Relaxed structures: MnTe2

In MnTe2, every Mn atom was replaced by Ti or W. Each began in the structure of MnTe2, and the atoms and the lattice relaxed within its symmetry.

MnTe2 (Cmce), spin-polarized, relaxed in r2SCAN+rVV10 (VASP):
{"group": "Cmce", "cell": {"a": 3.93, "b": 6.712, "c": 12.278}, "sites": [["Mn", "4a", 0, 0, 0], ["Te", "8f", 0, 0.1659, 0.3767]]}

TiTe2 (Cmce), relaxed in r2SCAN+rVV10 (VASP):
{"group": "Cmce", "cell": {"a": 3.788, "b": 6.514, "c": 13.799}, "sites": [["Te", "8f", 0, 0.1658, 0.624], ["Ti", "4a", 0, 0, 0]]}

TiTe2 (Cmce), relaxed in rev-vdW-DF2 (VASP):
{"group": "Cmce", "cell": {"a": 3.756, "b": 6.457, "c": 13.54}, "sites": [["Te", "8f", 0, 0.1656, 0.6278], ["Ti", "4a", 0, 0, 0]]}

WTe2 (Cmce), unstable to distortion according to a learned potential, relaxed in r2SCAN+rVV10 (VASP):
{"group": "Cmce", "cell": {"a": 3.532, "b": 6.086, "c": 14.495}, "sites": [["Te", "8f", 0, 0.1662, 0.3737], ["W", "4a", 0, 0, 0]]}

WTe2 (Cmce), unstable to distortion according to a learned potential, relaxed in rev-vdW-DF2 (VASP):
{"group": "Cmce", "cell": {"a": 3.51, "b": 6.045, "c": 14.433}, "sites": [["Te", "8f", 0, 0.1662, 0.6291], ["W", "4a", 0, 0, 0]]}

WTe2 (Cmce), unstable to distortion according to a learned potential, relaxed in LDA (GPAW):
{"group": "Cmce", "cell": {"a": 3.428, "b": 5.909, "c": 14.205}, "sites": [["Te", "8f", 0, 0.1663, 0.63], ["W", "4a", 0, 0, 0]]}

WTe2 (Cmce), held on the lattice of MnTe2, relaxed in r2SCAN+rVV10 (VASP):
{"group": "Cmce", "cell": {"a": 3.931, "b": 6.71, "c": 12.285}, "sites": [["Te", "8f", 0, 0.1657, 0.6305], ["W", "4a", 0, 0, 0]]}

WTe2 (Cmce), held on the lattice of MnTe2, relaxed in rev-vdW-DF2 (VASP):
{"group": "Cmce", "cell": {"a": 3.782, "b": 6.447, "c": 12.612}, "sites": [["Te", "8f", 0, 0.1655, 0.6343], ["W", "4a", 0, 0, 0]]}
